Monoclinic PbMgSnS3 from first principles

This crystal was modelled from PbCdSnS3 (Imm2; itself made from PbS by substitution) by rearranging the Sn and Pb atoms into a pattern of space group C2/m, then replacing Cd by Mg.

How was it computed?
We optimised the atoms and lattice with plane-wave PBEsol in GPAW, keeping the symmetry. We then ran the hybrid HSE06 (VASP) on the result. For comparison we relaxed it with the machine-learned potential PET-OMAD-S.

Computing times, on virtual CPUs of a shared AMD EPYC server
Method | k-points | One run
PBEsol (GPAW) | 4×4×4 | 4.7 min on 2 CPUs
r2SCAN (VASP) | 4×4×4 | not given
mTASK (VASP) | 4×4×4 | not given
HSE06 (VASP) | 2×2×2 | not given
PET-OMAD-S | n/a | under 1 s on 1 CPU
One run is the wall time to compute the 12-atom cell from scratch, at fixed geometry with those k-points, plus any analysis of its bands, orbitals and charges, which differs between methods.

A machine-learned potential finds that this structure, once disturbed, distorts and gains at least 6 meV per atom. Spin-orbit coupling is left out of the properties listed below, though the crystal holds Pb. The formation energy's elemental references include the S8 molecule.

Where are the atoms?
Monoclinic, C2/m (No. 12), with a = 6.918 Å, b = 12.064 Å, c = 6.918 Å, β = 110.9°
S 8j (0.254, 0.3559, 0.248), 4i (0.245, 0, 0.241)
Mg 2c (0, 0, 1/2), 2b (0, 1/2, 0)
Sn 4g (0, 0.1638, 0)
Pb 4h (0, 0.3305, 1/2)

What does the calculation predict?
Band gap (eV): PBEsol gives 0.20, HSE06 gives 0.73
Formation energy (eV/atom): PBEsol gives −0.782, PET-OMAD-S gives −0.789
Volume per atom (Å³): PBEsol gives 22.47, PET-OMAD-S gives 22.42
Bulk modulus (GPa): PBEsol gives 63, PET-OMAD-S gives 59

The PBEsol gap is so narrow that the bands may be crossed or inverted. mTASK in the program VASP disagrees on the band gap, giving 1.09 eV.

What is known of its stability?
At 0 K, PBEsol finds no imaginary vibration at the zone centre, though r2SCAN in the program VASP finds a vibration that is very soft or unstable.